Relaxed structures from a DFT study of Cr on Ge's site in Ge (Fd-3m)

They can include metastable forms, forms that only their symmetry keeps from distorting, and reference structures, such as a clean host or a free molecule. Many lattices were held, and may come from another functional.

A supercell with the defect (1 Cr and 63 Ge atoms, charge -1, net moment 3 μB), relaxed in r2SCAN:
64
Lattice="0 0 11.3609 0 -11.3609 0 11.3609 0 0" pbc="T T T"
Cr 0.711 -10.65 0.715
Ge 6.391 -10.65 0.711
Ge 3.547 -7.812 0.692
Ge 9.233 -7.812 0.731
Ge 0.71 -4.97 0.711
Ge 6.391 -4.97 0.711
Ge 3.55 -2.128 0.731
Ge 9.233 -2.127 0.692
Ge 4.96 -9.232 2.13
Ge 10.663 -9.241 2.121
Ge 2.128 -6.4 2.13
Ge 7.805 -6.385 2.129
Ge 4.977 -3.556 2.129
Ge 10.653 -3.54 2.129
Ge 2.12 -0.699 2.12
Ge 7.821 -0.708 2.129
Ge 9.232 -10.631 3.55
Ge 6.389 -7.813 3.549
Ge 3.548 -4.971 3.549
Ge 9.234 -4.969 3.549
Ge 0.73 -2.129 3.55
Ge 6.392 -2.127 3.549
Ge 3.549 -10.67 3.55
Ge 0.691 -7.812 3.55
Ge 2.129 -9.232 4.962
Ge 7.805 -9.233 4.978
Ge 4.969 -6.392 4.97
Ge 10.654 -6.385 4.978
Ge 2.128 -3.556 4.978
Ge 7.813 -3.548 4.97
Ge 4.977 -0.708 4.978
Ge 10.653 -0.708 4.961
Ge 0.711 -10.65 6.391
Ge 6.391 -10.651 6.392
Ge 3.548 -7.813 6.391
Ge 9.234 -7.814 6.393
Ge 0.71 -4.97 6.392
Ge 6.391 -4.97 6.392
Ge 3.547 -2.127 6.393
Ge 9.234 -2.126 6.391
Ge 4.977 -9.233 7.807
Ge 10.654 -9.233 7.822
Ge 2.128 -6.385 7.806
Ge 7.813 -6.392 7.814
Ge 10.654 -3.556 7.806
Ge 4.969 -3.548 7.814
Ge 2.128 -0.708 7.822
Ge 7.806 -0.707 7.807
Ge 9.234 -10.67 9.235
Ge 3.548 -10.631 9.234
Ge 0.73 -7.812 9.234
Ge 6.393 -7.814 9.236
Ge 3.548 -4.969 9.235
Ge 9.234 -4.971 9.236
Ge 0.691 -2.129 9.234
Ge 6.39 -2.126 9.235
Ge 2.117 -9.243 10.664
Ge 7.822 -9.233 10.654
Ge 4.976 -6.385 10.655
Ge 10.654 -6.4 10.654
Ge 7.805 -3.555 10.655
Ge 2.129 -3.54 10.654
Ge 4.96 -0.708 10.654
Ge 10.665 -0.698 10.665

A supercell with the defect (1 Cr and 215 Ge atoms, charge -1, net moment 3 μB), relaxed in r2SCAN:
216
Lattice="0 0 17.0413 0 -17.0413 0 17.0413 0 0" pbc="T T T"
Ge 6.384 -16.336 0.705
Ge 12.082 -16.33 0.711
Ge 3.531 -13.516 0.693
Ge 9.232 -13.494 0.709
Ge 0.709 -10.661 0.71
Ge 6.39 -10.655 0.71
Ge 12.053 -10.635 0.714
Ge 3.551 -7.813 0.709
Ge 9.23 -7.809 0.711
Ge 14.913 -7.813 0.709
Ge 0.715 -4.964 0.705
Ge 6.403 -4.983 0.707
Ge 12.075 -4.969 0.71
Ge 3.57 -2.15 0.719
Ge 9.233 -2.13 0.708
Ge 14.937 -2.11 0.693
Cr 0.662 -16.282 0.76
Ge 14.888 -13.467 0.751
Ge 4.96 -14.914 2.127
Ge 10.654 -14.91 2.131
Ge 2.118 -12.091 2.133
Ge 7.809 -12.073 2.131
Ge 13.464 -12.043 2.134
Ge 4.967 -9.234 2.131
Ge 10.641 -9.22 2.132
Ge 16.33 -9.234 2.131
Ge 2.129 -6.388 2.128
Ge 7.815 -6.394 2.129
Ge 13.492 -6.389 2.131
Ge 4.989 -3.568 2.122
Ge 10.655 -3.546 2.131
Ge 16.334 -3.54 2.128
Ge 2.127 -0.707 2.053
Ge 7.808 -0.709 2.128
Ge 13.511 -0.698 2.134
Ge 16.292 -14.873 2.168
Ge 3.531 -16.349 3.525
Ge 9.232 -16.332 3.547
Ge 6.386 -13.497 3.545
Ge 3.542 -10.661 3.543
Ge 0.711 -7.812 3.547
Ge 6.389 -7.811 3.548
Ge 3.552 -4.968 3.546
Ge 9.232 -4.969 3.548
Ge 14.916 -4.966 3.545
Ge 0.728 -2.111 3.524
Ge 6.388 -2.132 3.546
Ge 12.081 -2.122 3.543
Ge 14.889 -16.291 3.574
Ge 0.669 -13.469 3.573
Ge 12.068 -13.486 3.555
Ge 9.228 -10.65 3.55
Ge 14.906 -10.648 3.556
Ge 12.07 -7.808 3.55
Ge 2.118 -14.908 4.95
Ge 7.809 -14.911 4.969
Ge 13.464 -14.908 4.998
Ge 4.965 -12.074 4.967
Ge 10.645 -12.069 4.973
Ge 16.328 -12.044 4.998
Ge 2.128 -9.233 4.971
Ge 7.806 -9.23 4.971
Ge 13.489 -9.224 4.973
Ge 4.968 -6.389 4.969
Ge 10.65 -6.386 4.971
Ge 16.331 -6.389 4.969
Ge 2.126 -3.544 4.964
Ge 7.809 -3.548 4.969
Ge 13.493 -3.546 4.967
Ge 4.964 -0.705 4.964
Ge 10.653 -0.708 4.97
Ge 16.329 -0.7 4.951
Ge 0.709 -16.331 6.38
Ge 6.39 -16.331 6.387
Ge 12.053 -16.328 6.407
Ge 3.542 -13.499 6.38
Ge 9.228 -13.491 6.392
Ge 14.906 -13.486 6.394
Ge 6.386 -10.654 6.387
Ge 12.071 -10.651 6.39
Ge 0.706 -10.634 6.408
Ge 3.55 -7.812 6.387
Ge 9.23 -7.811 6.389
Ge 14.911 -7.807 6.392
Ge 0.71 -4.969 6.386
Ge 6.391 -4.971 6.387
Ge 12.073 -4.967 6.388
Ge 3.55 -2.129 6.385
Ge 9.232 -2.13 6.387
Ge 14.917 -2.123 6.38
Ge 4.966 -14.91 7.807
Ge 10.641 -14.909 7.821
Ge 16.33 -14.91 7.807
Ge 2.128 -12.071 7.808
Ge 7.806 -12.07 7.811
Ge 13.489 -12.068 7.817
Ge 4.968 -9.231 7.81
Ge 10.65 -9.23 7.812
Ge 16.33 -9.22 7.822
Ge 2.13 -6.39 7.81
Ge 7.809 -6.389 7.81
Ge 13.49 -6.386 7.811
Ge 4.969 -3.549 7.807
Ge 10.651 -3.548 7.81
Ge 16.33 -3.546 7.807
Ge 2.127 -0.706 7.807
Ge 7.811 -0.71 7.81
Ge 13.49 -0.708 7.808
Ge 3.55 -16.333 9.229
Ge 9.23 -16.33 9.232
Ge 14.913 -16.332 9.229
Ge 0.711 -13.494 9.229
Ge 6.389 -13.493 9.23
Ge 12.07 -13.491 9.234
Ge 3.55 -10.655 9.229
Ge 9.23 -10.652 9.23
Ge 14.911 -10.649 9.234
Ge 0.709 -7.809 9.233
Ge 6.39 -7.812 9.229
Ge 12.072 -7.811 9.231
Ge 3.552 -4.971 9.227
Ge 9.232 -4.97 9.229
Ge 14.913 -4.969 9.23
Ge 0.712 -2.13 9.228
Ge 6.392 -2.132 9.227
Ge 12.074 -2.13 9.229
Ge 7.815 -14.912 10.647
Ge 16.331 -6.395 10.647
Ge 2.131 -3.552 10.648
Ge 4.972 -0.712 10.648
Ge 2.129 -14.913 10.654
Ge 13.492 -14.911 10.652
Ge 4.968 -12.072 10.652
Ge 10.65 -12.07 10.655
Ge 16.331 -12.072 10.653
Ge 2.13 -9.232 10.651
Ge 7.809 -9.231 10.652
Ge 13.49 -9.23 10.655
Ge 4.97 -6.39 10.651
Ge 10.651 -6.389 10.652
Ge 7.811 -3.55 10.651
Ge 13.492 -3.547 10.652
Ge 10.652 -0.71 10.651
Ge 16.333 -0.709 10.653
Ge 0.715 -16.336 12.077
Ge 6.403 -16.334 12.058
Ge 12.075 -16.331 12.072
Ge 3.552 -13.496 12.074
Ge 9.232 -13.493 12.073
Ge 14.916 -13.497 12.075
Ge 0.71 -10.655 12.072
Ge 6.391 -10.654 12.071
Ge 12.073 -10.653 12.075
Ge 3.552 -7.815 12.07
Ge 9.232 -7.812 12.071
Ge 14.913 -7.812 12.073
Ge 0.712 -4.983 12.058
Ge 6.391 -4.971 12.07
Ge 12.075 -4.971 12.071
Ge 3.551 -2.131 12.067
Ge 9.235 -2.132 12.07
Ge 14.915 -2.132 12.073
Ge 4.989 -14.919 13.473
Ge 10.655 -14.91 13.495
Ge 16.334 -14.914 13.502
Ge 2.126 -12.077 13.498
Ge 7.809 -12.072 13.494
Ge 13.493 -12.074 13.495
Ge 4.969 -9.234 13.492
Ge 10.651 -9.231 13.493
Ge 16.33 -9.235 13.495
Ge 2.131 -6.393 13.489
Ge 7.811 -6.39 13.492
Ge 13.492 -6.389 13.494
Ge 4.97 -3.55 13.491
Ge 16.339 -3.568 13.473
Ge 10.655 -3.549 13.493
Ge 2.137 -0.717 13.496
Ge 7.813 -0.711 13.49
Ge 13.498 -0.704 13.499
Ge 3.57 -16.322 14.892
Ge 9.233 -16.333 14.911
Ge 14.938 -16.348 14.932
Ge 0.729 -13.516 14.93
Ge 6.388 -13.496 14.909
Ge 12.081 -13.498 14.919
Ge 3.55 -10.657 14.912
Ge 9.232 -10.655 14.911
Ge 14.917 -10.661 14.918
Ge 0.712 -7.813 14.911
Ge 6.392 -7.815 14.91
Ge 12.074 -7.813 14.912
Ge 3.551 -4.974 14.91
Ge 9.235 -4.971 14.91
Ge 14.915 -4.968 14.909
Ge 0.701 -2.15 14.891
Ge 6.394 -2.131 14.91
Ge 12.078 -2.129 14.913
Ge 2.127 -14.987 16.335
Ge 7.808 -14.913 16.333
Ge 13.511 -14.908 16.343
Ge 4.964 -12.077 16.337
Ge 10.653 -12.071 16.333
Ge 16.329 -12.091 16.342
Ge 2.127 -9.235 16.335
Ge 7.811 -9.232 16.331
Ge 13.49 -9.234 16.334
Ge 4.972 -6.393 16.33
Ge 10.652 -6.39 16.331
Ge 16.333 -6.388 16.333
Ge 7.813 -3.551 16.33
Ge 2.137 -3.545 16.324
Ge 13.498 -3.543 16.337
Ge 4.965 -0.717 16.325
Ge 10.656 -0.706 16.335
Ge 16.409 -0.706 16.336

A supercell with the defect (1 Cr and 63 Ge atoms, charge -1, net moment 3 μB), relaxed in HSE06 with r2SCAN's correction to the forces for the k-mesh:
64
Lattice="0 0 11.3504 0 -11.3504 0 11.3504 0 0" pbc="T T T"
Cr 0.706 -10.638 0.713
Ge 6.386 -10.641 0.709
Ge 3.546 -7.805 0.69
Ge 9.219 -7.8 0.733
Ge 0.71 -4.967 0.709
Ge 6.385 -4.966 0.707
Ge 3.553 -2.134 0.723
Ge 9.224 -2.127 0.69
Ge 4.954 -9.223 2.127
Ge 10.635 -9.216 2.134
Ge 2.123 -6.395 2.128
Ge 7.792 -6.374 2.128
Ge 4.972 -3.553 2.126
Ge 10.642 -3.535 2.127
Ge 2.131 -0.712 2.123
Ge 7.814 -0.704 2.128
Ge 3.546 -10.66 3.546
Ge 6.382 -7.807 3.544
Ge 3.544 -4.968 3.541
Ge 9.226 -4.963 3.544
Ge 0.729 -2.127 3.546
Ge 6.387 -2.125 3.541
Ge 9.219 -10.618 3.551
Ge 0.686 -7.8 3.551
Ge 2.123 -9.222 4.955
Ge 7.792 -9.222 4.977
Ge 4.961 -6.385 4.965
Ge 10.641 -6.374 4.977
Ge 2.125 -3.552 4.971
Ge 7.804 -3.542 4.965
Ge 4.971 -0.706 4.971
Ge 10.641 -0.704 4.955
Ge 0.71 -10.641 6.384
Ge 6.385 -10.643 6.385
Ge 3.544 -7.809 6.382
Ge 9.226 -7.807 6.387
Ge 0.711 -4.966 6.385
Ge 6.386 -4.967 6.383
Ge 3.546 -2.127 6.382
Ge 9.228 -2.125 6.382
Ge 4.972 -9.224 7.797
Ge 10.642 -9.223 7.815
Ge 2.125 -6.379 7.798
Ge 7.804 -6.385 7.808
Ge 10.643 -3.553 7.797
Ge 4.964 -3.545 7.806
Ge 2.127 -0.708 7.81
Ge 7.798 -0.706 7.798
Ge 9.224 -10.66 9.223
Ge 3.553 -10.627 9.216
Ge 0.729 -7.805 9.223
Ge 6.387 -7.809 9.226
Ge 3.546 -4.968 9.223
Ge 9.228 -4.968 9.226
Ge 0.696 -2.134 9.216
Ge 6.387 -2.127 9.223
Ge 2.131 -9.228 10.638
Ge 7.814 -9.222 10.646
Ge 4.971 -6.379 10.645
Ge 10.641 -6.395 10.646
Ge 7.798 -3.552 10.645
Ge 2.127 -3.54 10.642
Ge 4.959 -0.708 10.642
Ge 10.647 -0.712 10.638

A supercell with the defect (1 Cr and 63 Ge atoms, charge -1, net moment 3 μB), relaxed in PBEsol with r2SCAN's correction to the forces for the k-mesh:
64
Lattice="0 0 11.4023 0 -11.4023 0 11.4023 0 0" pbc="T T T"
Cr 0.733 -10.707 0.691
Ge 6.415 -10.692 0.711
Ge 9.281 -7.856 0.725
Ge 3.565 -7.84 0.695
Ge 0.715 -4.989 0.71
Ge 6.417 -4.991 0.716
Ge 3.548 -2.122 0.742
Ge 9.266 -2.138 0.695
Ge 4.979 -9.266 2.137
Ge 10.744 -9.319 2.086
Ge 2.138 -6.421 2.138
Ge 7.842 -6.417 2.133
Ge 4.989 -3.564 2.137
Ge 10.691 -3.554 2.136
Ge 2.096 -0.671 2.128
Ge 7.847 -0.713 2.138
Ge 9.281 -10.678 3.548
Ge 0.702 -7.856 3.547
Ge 3.565 -10.708 3.563
Ge 6.417 -7.844 3.558
Ge 3.563 -4.99 3.562
Ge 9.269 -4.992 3.558
Ge 0.729 -2.14 3.562
Ge 6.415 -2.138 3.562
Ge 2.139 -9.265 4.981
Ge 7.842 -9.269 4.985
Ge 4.989 -6.416 4.987
Ge 10.694 -6.418 4.985
Ge 2.136 -3.569 4.998
Ge 7.841 -3.564 4.987
Ge 4.993 -0.712 4.999
Ge 10.69 -0.713 4.981
Ge 0.716 -10.692 6.412
Ge 6.416 -10.686 6.411
Ge 3.563 -7.84 6.413
Ge 9.269 -7.845 6.411
Ge 0.708 -4.992 6.41
Ge 6.414 -4.989 6.414
Ge 3.557 -2.133 6.42
Ge 9.266 -2.137 6.413
Ge 4.99 -9.265 7.838
Ge 10.691 -9.266 7.848
Ge 2.136 -6.403 7.834
Ge 7.841 -6.416 7.839
Ge 4.984 -3.56 7.843
Ge 10.69 -3.565 7.837
Ge 7.829 -0.711 7.834
Ge 2.132 -0.707 7.86
Ge 3.551 -10.662 9.278
Ge 9.265 -10.707 9.263
Ge 0.73 -7.84 9.262
Ge 6.415 -7.841 9.265
Ge 3.557 -4.982 9.27
Ge 9.266 -4.99 9.265
Ge 0.685 -2.125 9.277
Ge 6.407 -2.133 9.27
Ge 2.1 -9.275 10.727
Ge 7.847 -9.265 10.69
Ge 4.993 -6.403 10.691
Ge 10.691 -6.422 10.69
Ge 7.83 -3.568 10.691
Ge 2.132 -3.542 10.696
Ge 4.969 -0.707 10.696
Ge 10.702 -0.673 10.728
